Crystal record: In3AlP2Sb2 (P-4m2)

The starting structure is that of InP (F-43m), with 1/2 of the P replaced by Sb and 1/4 of the In replaced by Al in one ordered arrangement.

HSE06: hybrid DFT (VASP), gave the structure
r2SCAN: meta-GGA DFT (VASP), relaxed for itself
MACE-MPA-0: machine-learned potential, relaxed for itself

Computing times, on virtual CPUs of a shared Intel Xeon server
Method | k-points | One run
HSE06 (VASP) | 5×5×2 | 4.4 min on 16 CPUs
r2SCAN (VASP) | 6×6×2 | 2.4 min on 1 CPU
r2SCAN+rVV10 (VASP) | 6×6×2 | 5.3 min on 1 CPU
mBEEF (VASP) | 6×6×2 | 3.8 min on 1 CPU
CAM-B3LYP (VASP) | 4×4×1 | 4 min on 4 CPUs
G0W0@r2SCAN (VASP) | 4×4×2 | 67 min on 16 CPUs
evGW0@r2SCAN (VASP) | 3×3×1 | 23 min on 16 CPUs
MACE-MPA-0 | n/a | under 1 s on 1 CPU
One run is the wall time to compute the 8-atom cell from scratch, at fixed geometry with those k-points, plus any analysis of its bands, orbitals and charges, which differs between methods. Semilocal runs correct the energies, forces and stresses of HSE06 (VASP) for a coarse k-mesh, and a single run's time leaves them out.

Spin-orbit coupling is left out of the properties listed below, though the crystal holds Sb. The formation energy's elemental references include orthorhombic P. The HSE06 k-mesh is coarse, which can put its gap about 0.05 eV off.

The crystal is tetragonal (P-4m2). Its primitive cell in fractional coordinates:
a, b, c = 4.317, 4.317, 12.182 Å; α, β, γ = 90°, 90°, 90°
Al 0.5 0.5 0
P 0 0.5 0.0959
P 0.5 0 0.9041
In 0 0 0.7861
In 0 0 0.2139
In 0.5 0.5 0.5
Sb 0.5 0 0.3573
Sb 0 0.5 0.6427

Property | Method and value
Band gap (eV) | HSE06 gives 0.82, r2SCAN gives 0.53
Formation energy (eV/atom) | HSE06 gives −0.285, r2SCAN gives −0.308, MACE-MPA-0 gives −0.208
Volume per atom (Å³) | HSE06 gives 28.38, r2SCAN gives 28.49, MACE-MPA-0 gives 28.97
Bulk modulus (GPa) | MACE-MPA-0 gives 56
Harmonic-mean electron mass (m_e) | r2SCAN gives 0.062

In HSE06 the gap is direct; the valence edge is mainly Sb p; the conduction edge is mainly In s, Sb s and P s. The self-consistent evGW0@r2SCAN in the program VASP gives a band gap of 0.86 eV. CAM-B3LYP typically makes a semiconductor's gap 2.5 eV too wide. The hybrid CAM-B3LYP in the program VASP disagrees on the band gap, giving 3.27 eV. PBEsol in the program GPAW disagrees on the band gap, giving 0.16 eV.

At 0 K, MACE-MPA-0 finds no imaginary vibration in a supercell of 32 atoms.